Relaxed structures: GaBAs2

Biaxial strain was applied to GaBAs2 in the (001) plane. Positive strain is tensile. The atoms and the rest of the lattice relaxed, so that the only stress is the imposed one.

GaBAs2 (P-4m2), relaxed in MS2 (GPAW):
{"group": "P-4m2", "cell": {"a": 3.652, "c": 5.382}, "sites": [["As", "2g", 0, 0.5, 0.2887], ["B", "1c", 0.5, 0.5, 0.5], ["Ga", "1a", 0, 0, 0]]}

GaBAs2 (P-4m2), relaxed in PBE (CP2K):
{"group": "P-4m2", "cell": {"a": 3.702, "c": 5.435}, "sites": [["As", "2g", 0, 0.5, 0.2878], ["B", "1c", 0.5, 0.5, 0.5], ["Ga", "1a", 0, 0, 0]]}

GaBAs2 (P-4m2), -2.4% biaxial strain in the (001) plane, relaxed in r2SCAN (VASP):
{"group": "P-4m2", "cell": {"a": 3.573, "c": 5.441}, "sites": [["As", "2g", 0, 0.5, 0.287], ["B", "1c", 0.5, 0.5, 0.5], ["Ga", "1a", 0, 0, 0]]}

GaBAs2 (P-4m2), -2.4% biaxial strain in the (001) plane, relaxed in PBEsol (Quantum ESPRESSO):
{"group": "P-4m2", "cell": {"a": 3.562, "c": 5.447}, "sites": [["As", "2g", 0, 0.5, 0.2884], ["B", "1c", 0.5, 0.5, 0.5], ["Ga", "1a", 0, 0, 0]]}

GaBAs2 (P-4m2), -2.4% biaxial strain in the (001) plane, relaxed in LDA (GPAW):
{"group": "P-4m2", "cell": {"a": 3.539, "c": 5.417}, "sites": [["As", "2g", 0, 0.5, 0.2897], ["B", "1c", 0.5, 0.5, 0.5], ["Ga", "1a", 0, 0, 0]]}

GaBAs2 (P-4m2), -2.4% biaxial strain in the (001) plane, relaxed in MS2 (GPAW):
{"group": "P-4m2", "cell": {"a": 3.565, "c": 5.467}, "sites": [["As", "2g", 0, 0.5, 0.2896], ["B", "1c", 0.5, 0.5, 0.5], ["Ga", "1a", 0, 0, 0]]}

GaBAs2 (P-4m2), -2.4% biaxial strain in the (001) plane, relaxed in PBE (CP2K):
{"group": "P-4m2", "cell": {"a": 3.613, "c": 5.515}, "sites": [["As", "2g", 0, 0.5, 0.2888], ["B", "1c", 0.5, 0.5, 0.5], ["Ga", "1a", 0, 0, 0]]}

GaBAs2 (P-4m2), -1.2% biaxial strain in the (001) plane, relaxed in r2SCAN (VASP):
{"group": "P-4m2", "cell": {"a": 3.617, "c": 5.402}, "sites": [["As", "2g", 0, 0.5, 0.2865], ["B", "1c", 0.5, 0.5, 0.5], ["Ga", "1a", 0, 0, 0]]}

GaBAs2 (P-4m2), -1.2% biaxial strain in the (001) plane, relaxed in PBEsol (Quantum ESPRESSO):
{"group": "P-4m2", "cell": {"a": 3.606, "c": 5.399}, "sites": [["As", "2g", 0, 0.5, 0.288], ["B", "1c", 0.5, 0.5, 0.5], ["Ga", "1a", 0, 0, 0]]}

GaBAs2 (P-4m2), -1.2% biaxial strain in the (001) plane, relaxed in LDA (GPAW):
{"group": "P-4m2", "cell": {"a": 3.582, "c": 5.373}, "sites": [["As", "2g", 0, 0.5, 0.2893], ["B", "1c", 0.5, 0.5, 0.5], ["Ga", "1a", 0, 0, 0]]}

GaBAs2 (P-4m2), -1.2% biaxial strain in the (001) plane, relaxed in MS2 (GPAW):
{"group": "P-4m2", "cell": {"a": 3.608, "c": 5.425}, "sites": [["As", "2g", 0, 0.5, 0.2891], ["B", "1c", 0.5, 0.5, 0.5], ["Ga", "1a", 0, 0, 0]]}

GaBAs2 (P-4m2), -1.2% biaxial strain in the (001) plane, relaxed in PBE (CP2K):
{"group": "P-4m2", "cell": {"a": 3.657, "c": 5.475}, "sites": [["As", "2g", 0, 0.5, 0.2883], ["B", "1c", 0.5, 0.5, 0.5], ["Ga", "1a", 0, 0, 0]]}

GaBAs2 (P-4m2), +1.2% biaxial strain in the (001) plane, relaxed in r2SCAN (VASP):
{"group": "P-4m2", "cell": {"a": 3.705, "c": 5.322}, "sites": [["As", "2g", 0, 0.5, 0.2855], ["B", "1c", 0.5, 0.5, 0.5], ["Ga", "1a", 0, 0, 0]]}

GaBAs2 (P-4m2), +1.2% biaxial strain in the (001) plane, relaxed in PBEsol (Quantum ESPRESSO):
{"group": "P-4m2", "cell": {"a": 3.693, "c": 5.311}, "sites": [["As", "2g", 0, 0.5, 0.2872], ["B", "1c", 0.5, 0.5, 0.5], ["Ga", "1a", 0, 0, 0]]}

GaBAs2 (P-4m2), +1.2% biaxial strain in the (001) plane, relaxed in LDA (GPAW):
{"group": "P-4m2", "cell": {"a": 3.669, "c": 5.284}, "sites": [["As", "2g", 0, 0.5, 0.2884], ["B", "1c", 0.5, 0.5, 0.5], ["Ga", "1a", 0, 0, 0]]}

GaBAs2 (P-4m2), +1.2% biaxial strain in the (001) plane, relaxed in MS2 (GPAW):
{"group": "P-4m2", "cell": {"a": 3.696, "c": 5.339}, "sites": [["As", "2g", 0, 0.5, 0.2882], ["B", "1c", 0.5, 0.5, 0.5], ["Ga", "1a", 0, 0, 0]]}

GaBAs2 (P-4m2), +1.2% biaxial strain in the (001) plane, relaxed in PBE (CP2K):
{"group": "P-4m2", "cell": {"a": 3.746, "c": 5.393}, "sites": [["As", "2g", 0, 0.5, 0.2874], ["B", "1c", 0.5, 0.5, 0.5], ["Ga", "1a", 0, 0, 0]]}

GaBAs2 (P-4m2), +2.4% biaxial strain in the (001) plane, relaxed in r2SCAN (VASP):
{"group": "P-4m2", "cell": {"a": 3.749, "c": 5.28}, "sites": [["As", "2g", 0, 0.5, 0.285], ["B", "1c", 0.5, 0.5, 0.5], ["Ga", "1a", 0, 0, 0]]}

GaBAs2 (P-4m2), +2.4% biaxial strain in the (001) plane, relaxed in PBEsol (Quantum ESPRESSO):
{"group": "P-4m2", "cell": {"a": 3.737, "c": 5.266}, "sites": [["As", "2g", 0, 0.5, 0.2869], ["B", "1c", 0.5, 0.5, 0.5], ["Ga", "1a", 0, 0, 0]]}

GaBAs2 (P-4m2), +2.4% biaxial strain in the (001) plane, relaxed in LDA (GPAW):
{"group": "P-4m2", "cell": {"a": 3.713, "c": 5.237}, "sites": [["As", "2g", 0, 0.5, 0.2881], ["B", "1c", 0.5, 0.5, 0.5], ["Ga", "1a", 0, 0, 0]]}

GaBAs2 (P-4m2), +2.4% biaxial strain in the (001) plane, relaxed in MS2 (GPAW):
{"group": "P-4m2", "cell": {"a": 3.74, "c": 5.295}, "sites": [["As", "2g", 0, 0.5, 0.2877], ["B", "1c", 0.5, 0.5, 0.5], ["Ga", "1a", 0, 0, 0]]}

GaBAs2 (P-4m2), +2.4% biaxial strain in the (001) plane, relaxed in PBE (CP2K):
{"group": "P-4m2", "cell": {"a": 3.791, "c": 5.351}, "sites": [["As", "2g", 0, 0.5, 0.287], ["B", "1c", 0.5, 0.5, 0.5], ["Ga", "1a", 0, 0, 0]]}

GaBAs2 (P-4m2), +2.4% biaxial strain in the (001) plane, other dimensions held, relaxed in r2SCAN (VASP):
{"group": "P-4m2", "cell": {"a": 3.749, "c": 5.363}, "sites": [["As", "2g", 0, 0.5, 0.285], ["B", "1c", 0.5, 0.5, 0.5], ["Ga", "1a", 0, 0, 0]]}

GaBAs2 (P-4m2), +2.4% biaxial strain in the (001) plane, other dimensions held, relaxed in PBEsol (Quantum ESPRESSO):
{"group": "P-4m2", "cell": {"a": 3.737, "c": 5.355}, "sites": [["As", "2g", 0, 0.5, 0.2868], ["B", "1c", 0.5, 0.5, 0.5], ["Ga", "1a", 0, 0, 0]]}

GaBAs2 (P-4m2), +2.4% biaxial strain in the (001) plane, other dimensions held, relaxed in LDA (GPAW):
{"group": "P-4m2", "cell": {"a": 3.713, "c": 5.329}, "sites": [["As", "2g", 0, 0.5, 0.2879], ["B", "1c", 0.5, 0.5, 0.5], ["Ga", "1a", 0, 0, 0]]}

GaBAs2 (P-4m2), +2.4% biaxial strain in the (001) plane, other dimensions held, relaxed in MS2 (GPAW):
{"group": "P-4m2", "cell": {"a": 3.74, "c": 5.382}, "sites": [["As", "2g", 0, 0.5, 0.2876], ["B", "1c", 0.5, 0.5, 0.5], ["Ga", "1a", 0, 0, 0]]}

GaBAs2 (P-4m2), +2.4% biaxial strain in the (001) plane, other dimensions held, relaxed in PBE (CP2K):
{"group": "P-4m2", "cell": {"a": 3.791, "c": 5.435}, "sites": [["As", "2g", 0, 0.5, 0.2869], ["B", "1c", 0.5, 0.5, 0.5], ["Ga", "1a", 0, 0, 0]]}
